Crystal record: TaRh2CuAl8 (Cmmm)

This crystal was derived from TiRh2CuAl8 (C222; itself made from Al2Cu by substitution) by replacing Ti by Ta.

VASP relaxed the cell in PBE, with PBE PAW potentials (Al, Cu, Rh_pv, Ta_pv), a 500 eV cutoff, Gaussian smearing of 0.1 eV. A copy was also relaxed with the machine-learned potential MACE-MPA-0.

Computing times, on virtual CPUs of a shared server
Method | k-points | One run
PBE (VASP) | 7×7×4 | not given
r2SCAN (GPAW) | 7×7×4 | 3.7 min on 8 CPUs
MACE-MPA-0 | n/a | under 1 s on 1 CPU
One run is the wall time to compute the 12-atom cell from scratch, at fixed geometry with those k-points, plus any analysis of its bands, orbitals and charges, which differs between methods.

The density of states is a broadened average over interpolated bands, and can be 20% or more from the value at the Fermi level itself.

The crystal is orthorhombic (Cmmm). Its primitive cell in POSCAR format:
TaRh2CuAl8
1.0
0 -4.4439 -2.7772
0 4.4439 -2.7772
8.7793 0 0
Al Ta Cu Rh
8 1 1 2
Direct
0.7482 0.7482 0.7546
0 0.5 0.5
0 0.5 0
0.2518 0.2518 0.7546
0.2518 0.2518 0.2454
0.5 0 0
0.5 0 0.5
0.7482 0.7482 0.2454
0 0 0.5
0 0 0
0.5 0.5 0
0.5 0.5 0.5

Method | Formation energy (eV/atom) | Volume per atom (Å³) | Bulk modulus (GPa) | Density of states within 0.4 eV of E_F (states/eV per atom)
PBE | −0.297 | 18.06 | n/a | 0.41
MACE-MPA-0 | −0.314 | 17.76 | 116 | n/a

It has no band gap in PBE.

At 0 K, MACE-MPA-0 finds no imaginary vibration in a supercell of 48 atoms.